Relaxed structures: ZrSSe

Biaxial strain was applied to ZrSSe in the (100) plane. Positive strain is tensile. Indices refer to the conventional cell of the ordered crystal (P21/m). On the hexagonal axes of the simpler crystal in which S and Se aren't told apart, (100) is of the type {0001}. The atoms and the rest of the lattice relaxed, so that the only stress is the imposed one.

ZrSSe (P21/m), relaxed in rVV10 (our DFT code):
{"group": "P2_1/m", "cell": {"a": 6.056, "b": 3.766, "c": 6.509, "beta": 90.76}, "sites": [["S", "2e", 0.239, 0.75, 0.0863], ["Se", "2e", 0.2656, 0.25, 0.5873], ["Zr", "2e", 0.0059, 0.25, 0.245]]}

ZrSSe (P21/m), relaxed in LDA (VASP):
{"group": "P2_1/m", "cell": {"a": 5.866, "b": 3.656, "c": 6.313, "beta": 90.78}, "sites": [["S", "2e", 0.2454, 0.75, 0.0877], ["Se", "2e", 0.2725, 0.25, 0.5863], ["Zr", "2e", 0.0029, 0.25, 0.2449]]}

ZrSSe (P21/m), relaxed in optPBE-vdW (VASP):
{"group": "P2_1/m", "cell": {"a": 6.217, "b": 3.757, "c": 6.495, "beta": 90.72}, "sites": [["S", "2e", 0.232, 0.75, 0.0864], ["Se", "2e", 0.2584, 0.25, 0.5869], ["Zr", "2e", 0.0051, 0.25, 0.2452]]}

ZrSSe (P21/m), -1.5% biaxial strain in the (100) plane, relaxed in HSE06+D3 (VASP):
{"group": "P2_1/m", "cell": {"a": 6.237, "b": 3.665, "c": 6.335, "beta": 90.79}, "sites": [["S", "2e", 0.2312, 0.75, 0.0872], ["Se", "2e", 0.2579, 0.25, 0.5868], ["Zr", "2e", 0.0031, 0.25, 0.2458]]}

ZrSSe (P21/m), -1.5% biaxial strain in the (100) plane, relaxed in rVV10 (our DFT code):
{"group": "P2_1/m", "cell": {"a": 6.105, "b": 3.709, "c": 6.411, "beta": 90.79}, "sites": [["S", "2e", 0.2412, 0.75, 0.0863], ["Se", "2e", 0.2677, 0.25, 0.5878], ["Zr", "2e", 0.0059, 0.25, 0.2455]]}

ZrSSe (P21/m), -1.5% biaxial strain in the (100) plane, relaxed in r2SCAN+D3(BJ) (our DFT code):
{"group": "P2_1/m", "cell": {"a": 6.098, "b": 3.675, "c": 6.355, "beta": 90.67}, "sites": [["S", "2e", 0.2381, 0.75, 0.0859], ["Se", "2e", 0.2631, 0.25, 0.587], ["Zr", "2e", 0.0047, 0.25, 0.2456]]}

ZrSSe (P21/m), -1.5% biaxial strain in the (100) plane, relaxed in optPBE-vdW (VASP):
{"group": "P2_1/m", "cell": {"a": 6.263, "b": 3.701, "c": 6.397, "beta": 90.79}, "sites": [["S", "2e", 0.2343, 0.75, 0.0866], ["Se", "2e", 0.2607, 0.25, 0.5875], ["Zr", "2e", 0.0051, 0.25, 0.2457]]}

ZrSSe (P21/m), -0.75% biaxial strain in the (100) plane, relaxed in HSE06+D3 (VASP):
{"group": "P2_1/m", "cell": {"a": 6.22, "b": 3.693, "c": 6.383, "beta": 90.77}, "sites": [["S", "2e", 0.2299, 0.75, 0.0871], ["Se", "2e", 0.2566, 0.25, 0.5865], ["Zr", "2e", 0.003, 0.25, 0.2456]]}

ZrSSe (P21/m), -0.75% biaxial strain in the (100) plane, relaxed in rVV10 (our DFT code):
{"group": "P2_1/m", "cell": {"a": 6.081, "b": 3.737, "c": 6.46, "beta": 90.77}, "sites": [["S", "2e", 0.2401, 0.75, 0.0863], ["Se", "2e", 0.2666, 0.25, 0.5876], ["Zr", "2e", 0.0059, 0.25, 0.2453]]}

ZrSSe (P21/m), -0.75% biaxial strain in the (100) plane, relaxed in r2SCAN+D3(BJ) (our DFT code):
{"group": "P2_1/m", "cell": {"a": 6.078, "b": 3.703, "c": 6.404, "beta": 90.66}, "sites": [["S", "2e", 0.2369, 0.75, 0.0859], ["Se", "2e", 0.2619, 0.25, 0.5868], ["Zr", "2e", 0.0047, 0.25, 0.2454]]}

ZrSSe (P21/m), -0.75% biaxial strain in the (100) plane, relaxed in optPBE-vdW (VASP):
{"group": "P2_1/m", "cell": {"a": 6.24, "b": 3.729, "c": 6.446, "beta": 90.75}, "sites": [["S", "2e", 0.2332, 0.75, 0.0864], ["Se", "2e", 0.2595, 0.25, 0.5872], ["Zr", "2e", 0.0052, 0.25, 0.2455]]}

ZrSSe (P21/m), +0.75% biaxial strain in the (100) plane, relaxed in HSE06+D3 (VASP):
{"group": "P2_1/m", "cell": {"a": 6.182, "b": 3.749, "c": 6.48, "beta": 90.75}, "sites": [["S", "2e", 0.2272, 0.75, 0.0872], ["Se", "2e", 0.254, 0.25, 0.5861], ["Zr", "2e", 0.0029, 0.25, 0.2452]]}

ZrSSe (P21/m), +0.75% biaxial strain in the (100) plane, relaxed in rVV10 (our DFT code):
{"group": "P2_1/m", "cell": {"a": 6.032, "b": 3.794, "c": 6.557, "beta": 90.76}, "sites": [["S", "2e", 0.2378, 0.75, 0.0864], ["Se", "2e", 0.2645, 0.25, 0.5871], ["Zr", "2e", 0.0058, 0.25, 0.2448]]}

ZrSSe (P21/m), +0.75% biaxial strain in the (100) plane, relaxed in r2SCAN+D3(BJ) (our DFT code):
{"group": "P2_1/m", "cell": {"a": 6.037, "b": 3.759, "c": 6.5, "beta": 90.66}, "sites": [["S", "2e", 0.2343, 0.75, 0.086], ["Se", "2e", 0.2594, 0.25, 0.5865], ["Zr", "2e", 0.0045, 0.25, 0.245]]}

ZrSSe (P21/m), +0.75% biaxial strain in the (100) plane, relaxed in optPBE-vdW (VASP):
{"group": "P2_1/m", "cell": {"a": 6.193, "b": 3.785, "c": 6.543, "beta": 90.71}, "sites": [["S", "2e", 0.2309, 0.75, 0.0864], ["Se", "2e", 0.2572, 0.25, 0.5867], ["Zr", "2e", 0.0052, 0.25, 0.2451]]}

ZrSSe (P21/m), +1.5% biaxial strain in the (100) plane, relaxed in HSE06+D3 (VASP):
{"group": "P2_1/m", "cell": {"a": 6.162, "b": 3.777, "c": 6.528, "beta": 90.75}, "sites": [["S", "2e", 0.2259, 0.75, 0.0872], ["Se", "2e", 0.2527, 0.25, 0.586], ["Zr", "2e", 0.0027, 0.25, 0.2449]]}

ZrSSe (P21/m), +1.5% biaxial strain in the (100) plane, relaxed in rVV10 (our DFT code):
{"group": "P2_1/m", "cell": {"a": 6.008, "b": 3.822, "c": 6.606, "beta": 90.77}, "sites": [["S", "2e", 0.2367, 0.75, 0.0866], ["Se", "2e", 0.2633, 0.25, 0.5869], ["Zr", "2e", 0.0057, 0.25, 0.2446]]}

ZrSSe (P21/m), +1.5% biaxial strain in the (100) plane, relaxed in r2SCAN+D3(BJ) (our DFT code):
{"group": "P2_1/m", "cell": {"a": 6.015, "b": 3.787, "c": 6.549, "beta": 90.67}, "sites": [["S", "2e", 0.233, 0.75, 0.0861], ["Se", "2e", 0.2582, 0.25, 0.5863], ["Zr", "2e", 0.0044, 0.25, 0.2448]]}

ZrSSe (P21/m), +1.5% biaxial strain in the (100) plane, relaxed in LDA (VASP):
{"group": "P2_1/m", "cell": {"a": 5.831, "b": 3.711, "c": 6.408, "beta": 90.78}, "sites": [["S", "2e", 0.2423, 0.75, 0.0879], ["Se", "2e", 0.2696, 0.25, 0.5859], ["Zr", "2e", 0.0026, 0.25, 0.2445]]}

ZrSSe (P21/m), +1.5% biaxial strain in the (100) plane, relaxed in optPBE-vdW (VASP):
{"group": "P2_1/m", "cell": {"a": 6.169, "b": 3.813, "c": 6.592, "beta": 90.7}, "sites": [["S", "2e", 0.2297, 0.75, 0.0864], ["Se", "2e", 0.2561, 0.25, 0.5865], ["Zr", "2e", 0.0051, 0.25, 0.2449]]}

ZrSSe (P21/m), +1.5% biaxial strain in the (100) plane, other dimensions held, relaxed in HSE06+D3 (VASP):
{"group": "P2_1/m", "cell": {"a": 6.202, "b": 3.777, "c": 6.528, "beta": 90.77}, "sites": [["S", "2e", 0.2244, 0.75, 0.0874], ["Se", "2e", 0.2514, 0.25, 0.5859], ["Zr", "2e", 0.0025, 0.25, 0.245]]}

ZrSSe (P21/m), +1.5% biaxial strain in the (100) plane, other dimensions held, relaxed in rVV10 (our DFT code):
{"group": "P2_1/m", "cell": {"a": 6.057, "b": 3.822, "c": 6.606, "beta": 90.77}, "sites": [["S", "2e", 0.2346, 0.75, 0.0867], ["Se", "2e", 0.2618, 0.25, 0.5867], ["Zr", "2e", 0.0054, 0.25, 0.2447]]}

ZrSSe (P21/m), +1.5% biaxial strain in the (100) plane, other dimensions held, relaxed in r2SCAN+D3(BJ) (our DFT code):
{"group": "P2_1/m", "cell": {"a": 6.058, "b": 3.787, "c": 6.549, "beta": 90.67}, "sites": [["S", "2e", 0.2314, 0.75, 0.0863], ["Se", "2e", 0.2568, 0.25, 0.5862], ["Zr", "2e", 0.0042, 0.25, 0.2449]]}

ZrSSe (P21/m), +1.5% biaxial strain in the (100) plane, other dimensions held, relaxed in optPBE-vdW (VASP):
{"group": "P2_1/m", "cell": {"a": 6.22, "b": 3.813, "c": 6.592, "beta": 90.74}, "sites": [["S", "2e", 0.2278, 0.75, 0.0867], ["Se", "2e", 0.2545, 0.25, 0.5865], ["Zr", "2e", 0.0049, 0.25, 0.2449]]}
